Cubic Zr9Fe6CoIn14 from first principles

The starting structure is that of Zr9Co7In14 (Fm-3m), with the Co on one of its sites replaced by Fe.

Method
VASP relaxed the atoms and the lattice in PBE, with PBE PAW potentials (Fe_pv, Co, Zr_sv, In_d), a 520 eV cutoff, Gaussian smearing of 0.1 eV and 4×4×4 k-points along the computed cell's own vectors. The spins are collinear and spin–orbit coupling is left out, so no moment has an orbital part. An atom's moment is the part within a sphere round it, so the atoms' moments needn't add up to the cell's.

Computing times, on virtual CPUs of a shared Intel Xeon server
Method | k-points | Work | Runs | Total CPU time
PBE (VASP) | 4×4×4 | 1 cell of 30 atoms, relaxed | 4 | 11 h
A total includes any relaxation, mostly from another method's geometry, and further runs for band edges, spin states, other properties or references, whose cells and meshes can differ.

The PBE formation energy is against the pure elements, each relaxed by the same method, and has no fitted corrections. In a test on known compounds, such values lay typically 0.05 eV per atom from measured enthalpies, and over 0.18 in one case of ten. It doesn't show whether the crystal is stable against other compounds.

Results
Net spin moment of the 30-atom cell: PBE gives 0.00 μB
Formation energy: PBE gives −0.238 eV/atom
Volume: PBE gives 19.88 Å³ per atom

In PBE the state given has no atom with a moment of 0.1 μB or more, and no gap or one of under 0.1 eV. Its spins started with sizes of 3 μB on Fe and 2.5 μB on Co. The crystal was first relaxed from a start with parallel spins, and two other patterns of signs were then tried at that geometry. Both ended with much the same moments as the first. An order that wasn't tried may lie lower. The relaxation kept the symmetry of the atoms and their starting spins. Any distortions of under 0.02 Å were then averaged out.

Structure
The crystal is cubic, Fm-3m (No. 225), with a = 13.361 Å. These and the sites are of the conventional cell, and the computed one has 30 atoms.

Element | Site | Position | Spin moment in PBE (μB)
Fe | 24e | 0, 0, 0.2192 | 0.00
Co | 4a | 0, 0, 0 | −0.01
Zr | 32f | 0.1202, 0.1202, 0.1202 | 0.00
Zr | 4b | 0, 0, 1/2 | 0.00
In | 48i | 0, 0.1704, 0.3296 | 0.00
In | 8c | 1/4, 1/4, 1/4 | 0.00